Relaxed structures: MgIr2Ga2

Hydrostatic pressure was applied to MgIr2Ga2. The atoms and the lattice relaxed at each pressure.

MgIr2Ga2 (P4/mbm), unstable to distortion according to a learned potential, relaxed in PBEsol (GPAW):
{"group": "P4/mbm", "cell": {"a": 7.249, "c": 2.869}, "sites": [["Ga", "4g", 0.1357, 0.3643, 0], ["Ir", "4h", 0.1614, 0.6614, 0.5], ["Mg", "2a", 0, 0, 0]]}

MgIr2Ga2 (P4/mbm), unstable to distortion according to a learned potential, relaxed in optB88-vdW (VASP):
{"group": "P4/mbm", "cell": {"a": 7.298, "c": 2.904}, "sites": [["Ga", "4g", 0.135, 0.365, 0], ["Ir", "4h", 0.1629, 0.6629, 0.5], ["Mg", "2a", 0, 0, 0]]}

MgIr2Ga2 (P4/mbm), unstable to distortion according to a learned potential, relaxed in OFR2 (VASP):
{"group": "P4/mbm", "cell": {"a": 7.211, "c": 2.866}, "sites": [["Ga", "4g", 0.1347, 0.3653, 0], ["Ir", "4h", 0.1625, 0.6625, 0.5], ["Mg", "2a", 0, 0, 0]]}

MgIr2Ga2 (P4/mbm), unstable to distortion according to a learned potential, relaxed in LDA (SIESTA):
{"group": "P4/mbm", "cell": {"a": 7.192, "c": 2.85}, "sites": [["Ga", "4g", 0.136, 0.364, 0], ["Ir", "4h", 0.1613, 0.6613, 0.5], ["Mg", "2a", 0, 0, 0]]}

MgIr2Ga2 (P4/mbm), at 1.5 GPa, relaxed in r2SCAN (VASP):
{"group": "P4/mbm", "cell": {"a": 7.214, "c": 2.875}, "sites": [["Ga", "4g", 0.1348, 0.3652, 0], ["Ir", "4h", 0.1625, 0.6625, 0.5], ["Mg", "2a", 0, 0, 0]]}

MgIr2Ga2 (P4/mbm), at 1.5 GPa, relaxed in PBEsol (GPAW):
{"group": "P4/mbm", "cell": {"a": 7.228, "c": 2.863}, "sites": [["Ga", "4g", 0.1356, 0.3644, 0], ["Ir", "4h", 0.1615, 0.6615, 0.5], ["Mg", "2a", 0, 0, 0]]}

MgIr2Ga2 (P4/mbm), at 1.5 GPa, relaxed in OFR2 (VASP):
{"group": "P4/mbm", "cell": {"a": 7.19, "c": 2.86}, "sites": [["Ga", "4g", 0.1347, 0.3653, 0], ["Ir", "4h", 0.1626, 0.6626, 0.5], ["Mg", "2a", 0, 0, 0]]}

MgIr2Ga2 (P4/mbm), at 1.5 GPa, relaxed in LDA (SIESTA):
{"group": "P4/mbm", "cell": {"a": 7.172, "c": 2.845}, "sites": [["Ga", "4g", 0.1358, 0.3642, 0], ["Ir", "4h", 0.1615, 0.6615, 0.5], ["Mg", "2a", 0, 0, 0]]}

MgIr2Ga2 (P4/mbm), at 3 GPa, relaxed in r2SCAN (VASP):
{"group": "P4/mbm", "cell": {"a": 7.193, "c": 2.869}, "sites": [["Ga", "4g", 0.1348, 0.3652, 0], ["Ir", "4h", 0.1626, 0.6626, 0.5], ["Mg", "2a", 0, 0, 0]]}

MgIr2Ga2 (P4/mbm), at 3 GPa, relaxed in PBEsol (GPAW):
{"group": "P4/mbm", "cell": {"a": 7.207, "c": 2.857}, "sites": [["Ga", "4g", 0.1356, 0.3644, 0], ["Ir", "4h", 0.1617, 0.6617, 0.5], ["Mg", "2a", 0, 0, 0]]}

MgIr2Ga2 (P4/mbm), at 3 GPa, relaxed in OFR2 (VASP):
{"group": "P4/mbm", "cell": {"a": 7.17, "c": 2.854}, "sites": [["Ga", "4g", 0.1346, 0.3654, 0], ["Ir", "4h", 0.1627, 0.6627, 0.5], ["Mg", "2a", 0, 0, 0]]}

MgIr2Ga2 (P4/mbm), at 3 GPa, relaxed in LDA (SIESTA):
{"group": "P4/mbm", "cell": {"a": 7.152, "c": 2.839}, "sites": [["Ga", "4g", 0.1357, 0.3643, 0], ["Ir", "4h", 0.1617, 0.6617, 0.5], ["Mg", "2a", 0, 0, 0]]}

MgIr2Ga2 (P4/mbm), at 6 GPa, relaxed in r2SCAN (VASP):
{"group": "P4/mbm", "cell": {"a": 7.154, "c": 2.858}, "sites": [["Ga", "4g", 0.1347, 0.3653, 0], ["Ir", "4h", 0.1628, 0.6628, 0.5], ["Mg", "2a", 0, 0, 0]]}

MgIr2Ga2 (P4/mbm), at 6 GPa, relaxed in PBEsol (GPAW):
{"group": "P4/mbm", "cell": {"a": 7.168, "c": 2.847}, "sites": [["Ga", "4g", 0.1355, 0.3645, 0], ["Ir", "4h", 0.1619, 0.6619, 0.5], ["Mg", "2a", 0, 0, 0]]}

MgIr2Ga2 (P4/mbm), at 6 GPa, relaxed in optB88-vdW (VASP):
{"group": "P4/mbm", "cell": {"a": 7.207, "c": 2.879}, "sites": [["Ga", "4g", 0.1346, 0.3654, 0], ["Ir", "4h", 0.1634, 0.6634, 0.5], ["Mg", "2a", 0, 0, 0]]}

MgIr2Ga2 (P4/mbm), at 6 GPa, relaxed in OFR2 (VASP):
{"group": "P4/mbm", "cell": {"a": 7.131, "c": 2.844}, "sites": [["Ga", "4g", 0.1346, 0.3654, 0], ["Ir", "4h", 0.1628, 0.6628, 0.5], ["Mg", "2a", 0, 0, 0]]}

MgIr2Ga2 (P4/mbm), at 6 GPa, relaxed in LDA (SIESTA):
{"group": "P4/mbm", "cell": {"a": 7.113, "c": 2.83}, "sites": [["Ga", "4g", 0.1355, 0.3645, 0], ["Ir", "4h", 0.162, 0.662, 0.5], ["Mg", "2a", 0, 0, 0]]}
